Relaxed structures: Ti2Sn3S7Se3

In Ti2Sn3S7Se3, every Ti atom was replaced by V, Ge or Zr. Each began in the structure of Ti2Sn3S7Se3, and the atoms and the lattice relaxed within its symmetry.

Ti2Sn3S7Se3 (P3m1), relaxed in HSE06+D3(BJ):
{"group": "P3m1", "cell": {"a": 3.568, "c": 28.73}, "sites": [["S", "1b", "1/3", "2/3", 0.2516], ["S", "1b", "1/3", "2/3", 0.453], ["S", "1b", "1/3", "2/3", 0.6549], ["S", "1b", "1/3", "2/3", 0.8506], ["S", "1c", "2/3", "1/3", 0.3506], ["S", "1c", "2/3", "1/3", 0.5524], ["S", "1c", "2/3", "1/3", 0.9457], ["Se", "1b", "1/3", "2/3", 0.0431], ["Se", "1c", "2/3", "1/3", 0.1433], ["Se", "1c", "2/3", "1/3", 0.7532], ["Sn", "1a", 0, 0, 0.2002], ["Sn", "1a", 0, 0, 0.4018], ["Sn", "1a", 0, 0, 0.6036], ["Ti", "1a", 0, 0, 0.8063], ["Ti", "1a", 0, 0, 0.9899]]}

V2Sn3S7Se3 (P3m1), spin-polarized, unstable to distortion according to a learned potential, relaxed in r2SCAN+D3(BJ):
{"group": "P3m1", "cell": {"a": 3.576, "c": 29.748}, "sites": [["S", "1b", "1/3", "2/3", 0.2489], ["S", "1b", "1/3", "2/3", 0.4521], ["S", "1b", "1/3", "2/3", 0.6554], ["S", "1b", "1/3", "2/3", 0.85], ["S", "1c", "2/3", "1/3", 0.3518], ["S", "1c", "2/3", "1/3", 0.5551], ["S", "1c", "2/3", "1/3", 0.9459], ["Se", "1b", "1/3", "2/3", 0.0382], ["Se", "1c", "2/3", "1/3", 0.1431], ["Se", "1c", "2/3", "1/3", 0.7577], ["Sn", "1a", 0, 0, 0.1986], ["Sn", "1a", 0, 0, 0.4019], ["Sn", "1a", 0, 0, 0.6053], ["V", "1a", 0, 0, 0.8095], ["V", "1a", 0, 0, 0.9864]]}

V2Sn3S7Se3 (P3m1), spin-polarized, unstable to distortion according to a learned potential, relaxed in HSE06+D3(BJ):
{"group": "P3m1", "cell": {"a": 3.541, "c": 28.587}, "sites": [["S", "1b", "1/3", "2/3", 0.25], ["S", "1b", "1/3", "2/3", 0.4535], ["S", "1b", "1/3", "2/3", 0.6576], ["S", "1b", "1/3", "2/3", 0.8523], ["S", "1c", "2/3", "1/3", 0.3499], ["S", "1c", "2/3", "1/3", 0.5539], ["S", "1c", "2/3", "1/3", 0.9442], ["Se", "1b", "1/3", "2/3", 0.0393], ["Se", "1c", "2/3", "1/3", 0.1405], ["Se", "1c", "2/3", "1/3", 0.7571], ["Sn", "1a", 0, 0, 0.198], ["Sn", "1a", 0, 0, 0.4017], ["Sn", "1a", 0, 0, 0.6057], ["V", "1a", 0, 0, 0.8089], ["V", "1a", 0, 0, 0.9875]]}

Ge2Sn3S7Se3 (P3m1), relaxed in r2SCAN+D3(BJ):
{"group": "P3m1", "cell": {"a": 3.616, "c": 29.977}, "sites": [["Ge", "1a", 0, 0, 0.8053], ["Ge", "1a", 0, 0, 0.9907], ["S", "1b", "1/3", "2/3", 0.2511], ["S", "1b", "1/3", "2/3", 0.4511], ["S", "1b", "1/3", "2/3", 0.6515], ["S", "1b", "1/3", "2/3", 0.8499], ["S", "1c", "2/3", "1/3", 0.3525], ["S", "1c", "2/3", "1/3", 0.5529], ["S", "1c", "2/3", "1/3", 0.9462], ["Se", "1b", "1/3", "2/3", 0.04], ["Se", "1c", "2/3", "1/3", 0.147], ["Se", "1c", "2/3", "1/3", 0.7561], ["Sn", "1a", 0, 0, 0.2016], ["Sn", "1a", 0, 0, 0.4018], ["Sn", "1a", 0, 0, 0.6022]]}

Ge2Sn3S7Se3 (P3m1), relaxed in HSE06+D3(BJ):
{"group": "P3m1", "cell": {"a": 3.577, "c": 28.922}, "sites": [["Ge", "1a", 0, 0, 0.8049], ["Ge", "1a", 0, 0, 0.9914], ["S", "1b", "1/3", "2/3", 0.2526], ["S", "1b", "1/3", "2/3", 0.4525], ["S", "1b", "1/3", "2/3", 0.6529], ["S", "1b", "1/3", "2/3", 0.8506], ["S", "1c", "2/3", "1/3", 0.3509], ["S", "1c", "2/3", "1/3", 0.5513], ["S", "1c", "2/3", "1/3", 0.9459], ["Se", "1b", "1/3", "2/3", 0.042], ["Se", "1c", "2/3", "1/3", 0.1453], ["Se", "1c", "2/3", "1/3", 0.7545], ["Sn", "1a", 0, 0, 0.2016], ["Sn", "1a", 0, 0, 0.4017], ["Sn", "1a", 0, 0, 0.602]]}

Zr2Sn3S7Se3 (P3m1), relaxed in r2SCAN+D3(BJ):
{"group": "P3m1", "cell": {"a": 3.704, "c": 29.96}, "sites": [["S", "1b", "1/3", "2/3", 0.2538], ["S", "1b", "1/3", "2/3", 0.4501], ["S", "1b", "1/3", "2/3", 0.647], ["S", "1b", "1/3", "2/3", 0.8485], ["S", "1c", "2/3", "1/3", 0.3535], ["S", "1c", "2/3", "1/3", 0.5504], ["S", "1c", "2/3", "1/3", 0.9475], ["Se", "1b", "1/3", "2/3", 0.0485], ["Se", "1c", "2/3", "1/3", 0.1517], ["Se", "1c", "2/3", "1/3", 0.7475], ["Sn", "1a", 0, 0, 0.2053], ["Sn", "1a", 0, 0, 0.4018], ["Sn", "1a", 0, 0, 0.5986], ["Zr", "1a", 0, 0, 0.8018], ["Zr", "1a", 0, 0, 0.9941]]}

Zr2Sn3S7Se3 (P3m1), relaxed in HSE06+D3(BJ):
{"group": "P3m1", "cell": {"a": 3.66, "c": 28.852}, "sites": [["S", "1b", "1/3", "2/3", 0.2551], ["S", "1b", "1/3", "2/3", 0.4516], ["S", "1b", "1/3", "2/3", 0.6487], ["S", "1b", "1/3", "2/3", 0.8503], ["S", "1c", "2/3", "1/3", 0.352], ["S", "1c", "2/3", "1/3", 0.5491], ["S", "1c", "2/3", "1/3", 0.9458], ["Se", "1b", "1/3", "2/3", 0.0508], ["Se", "1c", "2/3", "1/3", 0.1496], ["Se", "1c", "2/3", "1/3", 0.7453], ["Sn", "1a", 0, 0, 0.205], ["Sn", "1a", 0, 0, 0.4018], ["Sn", "1a", 0, 0, 0.5989], ["Zr", "1a", 0, 0, 0.8017], ["Zr", "1a", 0, 0, 0.9943]]}

Ge2Sn3S7Se3 (P3m1), held on the lattice of Ti2Sn3S7Se3, relaxed in rVV10:
{"group": "P3m1", "cell": {"a": 3.678, "c": 29.545}, "sites": [["Ge", "1a", 0, 0, 0.8066], ["Ge", "1a", 0, 0, 0.9889], ["S", "1b", "1/3", "2/3", 0.2528], ["S", "1b", "1/3", "2/3", 0.4531], ["S", "1b", "1/3", "2/3", 0.654], ["S", "1b", "1/3", "2/3", 0.8533], ["S", "1c", "2/3", "1/3", 0.3509], ["S", "1c", "2/3", "1/3", 0.5517], ["S", "1c", "2/3", "1/3", 0.9423], ["Se", "1b", "1/3", "2/3", 0.0406], ["Se", "1c", "2/3", "1/3", 0.1443], ["Se", "1c", "2/3", "1/3", 0.7551], ["Sn", "1a", 0, 0, 0.2014], ["Sn", "1a", 0, 0, 0.402], ["Sn", "1a", 0, 0, 0.6028]]}

Ge2Sn3S7Se3 (P3m1), held on the lattice of Ti2Sn3S7Se3, relaxed in r2SCAN+D3(BJ):
{"group": "P3m1", "cell": {"a": 3.611, "c": 29.802}, "sites": [["Ge", "1a", 0, 0, 0.8053], ["Ge", "1a", 0, 0, 0.9907], ["S", "1b", "1/3", "2/3", 0.2514], ["S", "1b", "1/3", "2/3", 0.4514], ["S", "1b", "1/3", "2/3", 0.6519], ["S", "1b", "1/3", "2/3", 0.8502], ["S", "1c", "2/3", "1/3", 0.3523], ["S", "1c", "2/3", "1/3", 0.5527], ["S", "1c", "2/3", "1/3", 0.9459], ["Se", "1b", "1/3", "2/3", 0.0402], ["Se", "1c", "2/3", "1/3", 0.1467], ["Se", "1c", "2/3", "1/3", 0.7559], ["Sn", "1a", 0, 0, 0.2016], ["Sn", "1a", 0, 0, 0.4018], ["Sn", "1a", 0, 0, 0.6022]]}

Ge2Sn3S7Se3 (P3m1), held on the lattice of Ti2Sn3S7Se3, relaxed in HSE06+D3(BJ):
{"group": "P3m1", "cell": {"a": 3.568, "c": 28.743}, "sites": [["Ge", "1a", 0, 0, 0.805], ["Ge", "1a", 0, 0, 0.9912], ["S", "1b", "1/3", "2/3", 0.2529], ["S", "1b", "1/3", "2/3", 0.4529], ["S", "1b", "1/3", "2/3", 0.6534], ["S", "1b", "1/3", "2/3", 0.851], ["S", "1c", "2/3", "1/3", 0.3506], ["S", "1c", "2/3", "1/3", 0.551], ["S", "1c", "2/3", "1/3", 0.9454], ["Se", "1b", "1/3", "2/3", 0.0422], ["Se", "1c", "2/3", "1/3", 0.1448], ["Se", "1c", "2/3", "1/3", 0.7542], ["Sn", "1a", 0, 0, 0.2016], ["Sn", "1a", 0, 0, 0.4017], ["Sn", "1a", 0, 0, 0.6022]]}
